Relaxed structures: GaInSb2

In GaInSb2, every Sb atom was replaced by P or As. Each began in the structure of GaInSb2, and the atoms and the lattice relaxed within its symmetry.

GaInP2 (C2/m), relaxed in PBE:
{"group": "C2/m", "cell": {"a": 6.53, "b": 3.791, "c": 6.569, "beta": 109.54}, "sites": [["Ga", "2d", 0, 0.5, 0.5], ["In", "2a", 0, 0, 0], ["P", "4i", 0.2432, 0, 0.7267]]}

GaInAs2 (C2/m), relaxed in PBE:
{"group": "C2/m", "cell": {"a": 6.851, "b": 3.918, "c": 6.831, "beta": 109.13}, "sites": [["As", "4i", 0.241, 0, 0.7269], ["Ga", "2d", 0, 0.5, 0.5], ["In", "2a", 0, 0, 0]]}

GaInAs2 (C2/m), relaxed in r2SCAN:
{"group": "C2/m", "cell": {"a": 6.735, "b": 3.888, "c": 6.769, "beta": 109.43}, "sites": [["As", "4i", 0.2414, 0, 0.7287], ["Ga", "2d", 0, 0.5, 0.5], ["In", "2a", 0, 0, 0]]}

GaInAs2 (C2/m), held on the lattice of GaInSb2, relaxed in PBE:
{"group": "C2/m", "cell": {"a": 7.955, "b": 3.295, "c": 8.031, "beta": 96.57}, "sites": [["As", "4i", 0.218, 0, 0.7073], ["Ga", "2d", 0, 0.5, 0.5], ["In", "2a", 0, 0, 0]]}
